Computed properties of Sc2In2SeS5 (Cm)

Sc2In2SeS5 was derived from YInSe3 (P3m1) by replacing 83.3% of the Se by S in an ordered pattern, then replacing Y by Sc.

Method
HSE06+D3: hybrid DFT (VASP), gave the structure
r2SCAN+D3(BJ): meta-GGA DFT (VASP), relaxed for itself
PET-OMat-S+D3(BJ): machine-learned potential, relaxed for itself

Computing times, on virtual CPUs of a shared Intel Xeon server
Method | k-points | One run
HSE06+D3 (VASP) | 3×2×3 | 5.5 min on 16 CPUs
r2SCAN+D3(BJ) (VASP) | 6×4×6 | 2.2 min on 8 CPUs
B1WC (VASP) | 3×2×3 | 3.2 min on 12 CPUs
PET-OMat-S+D3(BJ) | n/a | under 1 s on 1 CPU
One run is the wall time to compute the 10-atom cell from scratch, at fixed geometry with those k-points, plus any analysis of its bands, orbitals and charges, which differs between methods. Semilocal runs correct the energies, forces and stresses of HSE06+D3 (VASP) for a coarse k-mesh, and a single run's time leaves them out.

The formation energy's elemental references include the S8 molecule. HSE06+D3 (VASP): In tests on layered crystals, this functional mostly had a layer's own lattice within 1%, but put the layers 2 to 3% too far apart. The HSE06+D3 k-mesh is coarse, which can put its gap about 0.1 eV off.

Properties
Property | Method and value
Band gap (eV) | HSE06+D3 gives 1.99, r2SCAN+D3(BJ) gives 1.48
Formation energy (eV/atom) | r2SCAN+D3(BJ) gives −1.464, PET-OMat-S+D3(BJ) gives −1.272
Volume per atom (Å³) | HSE06+D3 gives 24.13, r2SCAN+D3(BJ) gives 23.89, PET-OMat-S+D3(BJ) gives 23.44
Bulk modulus (GPa) | PET-OMat-S+D3(BJ) gives 38

In HSE06+D3 the gap is direct; the valence edge is mainly Se p and S p; the conduction edge is mainly In s, S s and S p. Rev-vdW-DF2 in the program VASP disagrees on the band gap, giving 0.96 eV.

Stability
At 0 K, PET-OMat-S+D3(BJ) finds no imaginary vibration in a supercell of 80 atoms.

Structure
data_Sc2In2SeS5
_symmetry_space_group_name_H-M 'Cm'
_symmetry_Int_Tables_number 8
_cell_length_a 19.822
_cell_length_b 3.865
_cell_length_c 6.693
_cell_angle_alpha 90
_cell_angle_beta 109.72
_cell_angle_gamma 90
loop_
_atom_site_label
_atom_site_fract_x
_atom_site_fract_y
_atom_site_fract_z
S1 0.7319 0 0.7297
S2 0.2309 0 0.2331
S3 0.4193 0 0.7518
S4 0.9168 0 0.2513
S5 0.5621 0 0.229
Se1 0.0708 0 0.737
Sc1 0.9986 0 0.0034
Sc2 0.4975 0 0.4929
In1 0.2908 0 0.6242
In2 0.7879 0 0.121